Hexagonal HoMn3Sn2 from first principles

The starting structure is that of TbNi3Sn2 (P-62m), with Tb replaced by Ho, and Ni replaced by Mn.

VASP relaxed the atoms and the lattice in PBE, with PBE PAW potentials (Mn_pv, Sn_d, Ho_3), a 520 eV cutoff, Gaussian smearing of 0.1 eV and 3×3×6 k-points along the computed cell's own vectors. The spins are collinear and spin–orbit coupling is left out, so no moment has an orbital part. An atom's moment is the part within a sphere round it, so the atoms' moments needn't add up to the cell's. In a test, such moments on V to Ni lay typically 0.2 to 0.4 μB from measured ordered moments. In a test, a search of spin orders like the one below ended with antiparallel spins for three in four known antiferromagnets, and with parallel ones for seven in eight ferromagnets.

Computing times, on virtual CPUs of a shared server
Method | k-points | Work | Runs | Total CPU time
PBE (VASP) | 3×3×6 | 1 cell of 18 atoms, relaxed | 6 | 4.1 h
A total includes any relaxation, mostly from another method's geometry, and further runs for band edges, spin states, other properties or references, whose cells and meshes can differ.

The 4f electrons of Ho are frozen in the core, as in Ho³⁺, so no computed moment includes theirs. By Hund's rules the free ion has 10 μB, from spin and orbit together, and a crystal's field can lower that. The PBE formation energy is against the pure elements, each relaxed by the same method, and has no fitted corrections. In a test on known compounds, such values lay typically 0.05 eV per atom from measured enthalpies, and over 0.18 in one case of ten. It doesn't show whether the crystal is stable against other compounds.

The crystal is hexagonal (P-62m). Its 18-atom cell in POSCAR format:
HoMn3Sn2
1.0
9.5575 0 0
-4.7787 8.277 0
0 0 4.2836
Mn Sn Ho
9 6 3
Direct
0.1658 0.8063 0
0.1937 0.3595 0
0.6405 0.8342 0
0.8063 0.1658 0
0.3595 0.1937 0
0.8342 0.6405 0
0.3035 0.3035 0.5
0.6965 0 0.5
0 0.6965 0.5
0.7547 0.7547 0.5
0.2453 0 0.5
0 0.2453 0.5
0.5058 0.5058 0
0.4942 0 0
0 0.4942 0
0.3333 0.6667 0.5
0.6667 0.3333 0.5
0 0 0

Spin moments in μB, without the 4f electrons of Ho, in the same order of atoms:
PBE: 2.64 2.64 2.64 2.64 2.64 2.64 1.92 1.92 1.92 −0.10 −0.10 −0.10 −0.11 −0.11 −0.11 −0.13 −0.13 −0.34

Net spin moment of the 18-atom cell, without the 4f electrons of Ho: PBE gives 20.88 μB
Formation energy: PBE gives −0.046 eV/atom
Volume: PBE gives 18.83 Å³ per atom

In PBE the state given has parallel spins, and no gap or one of under 0.1 eV. Its spins started with sizes of 4 μB on Mn. The crystal was first relaxed from a start with parallel spins, and two other patterns of signs were then tried at that geometry. The first state is the one given. The nearest other had antiparallel spins that don't cancel, with a net moment of 7.02 μB for this cell, and lay 18 meV per atom of Mn above it. An order that wasn't tried may lie lower. The relaxation kept the symmetry of the atoms and their starting spins. Any distortions of under 0.02 Å were then averaged out.